Relaxed structures: WMoSe2Te2

In WMoSe2Te2, one Te atom in 8 (next to 3 W) was replaced by S, I or Bi. All runs used one cell of 24 atoms, in which the atoms and the lattice relaxed.

S substituting for Te (next to 3 W) in WMoSe2Te2 (P3m1), 1 in 8, relaxed in PBE+D3(BJ):
{"group": "P3m1", "cell": {"a": 6.725, "c": 13.245}, "sites": [["Mo", "1a", 0, 0, 0.2348], ["Mo", "3d", 0.0005, 0.5003, 0.2359], ["S", "1a", 0, 0, 0.6475], ["Se", "1a", 0, 0, 0.8909], ["Se", "1c", "2/3", "1/3", 0.1129], ["Se", "3d", 0.0019, 0.5009, 0.8843], ["Se", "3d", 0.1671, 0.3342, 0.1126], ["Te", "1c", "2/3", "1/3", 0.3774], ["Te", "3d", 0.0005, 0.5002, 0.6194], ["Te", "3d", 0.1657, 0.3315, 0.378], ["W", "1c", "2/3", "1/3", 0.762], ["W", "3d", 0.1617, 0.3234, 0.7614]]}

I substituting for Te (next to 3 W) in WMoSe2Te2 (P3m1), 1 in 8, relaxed in PBE+D3(BJ):
{"group": "P3m1", "cell": {"a": 6.762, "c": 13.264}, "sites": [["I", "1a", 0, 0, 0.6183], ["Mo", "1a", 0, 0, 0.2355], ["Mo", "3d", 0.5001, 0.0001, 0.2357], ["Se", "1a", 0, 0, 0.8878], ["Se", "1c", "2/3", "1/3", 0.1133], ["Se", "3d", 0.0021, 0.501, 0.8884], ["Se", "3d", 0.1668, 0.3335, 0.1133], ["Te", "1c", "2/3", "1/3", 0.3775], ["Te", "3d", 0.1666, 0.3332, 0.3773], ["Te", "3d", 0.5004, 0.0007, 0.6213], ["W", "1c", "2/3", "1/3", 0.7648], ["W", "3d", 0.1672, 0.3344, 0.7649]]}

Bi substituting for Te (next to 3 W) in WMoSe2Te2 (P3m1), 1 in 8, spin-polarized, relaxed in PBE+D3(BJ):
{"group": "P3m1", "cell": {"a": 6.769, "c": 13.272}, "sites": [["Bi", "1a", 0, 0, 0.6059], ["Mo", "1a", 0, 0, 0.2345], ["Mo", "3d", 0.5004, 0.0007, 0.2337], ["Se", "1a", 0, 0, 0.8922], ["Se", "1c", "2/3", "1/3", 0.1116], ["Se", "3d", 0.0017, 0.5008, 0.889], ["Se", "3d", 0.1665, 0.333, 0.1122], ["Te", "1c", "2/3", "1/3", 0.376], ["Te", "3d", 0.0001, 0.5001, 0.626], ["Te", "3d", 0.1674, 0.3349, 0.3752], ["W", "1c", "2/3", "1/3", 0.7675], ["W", "3d", 0.1629, 0.3257, 0.7679]]}
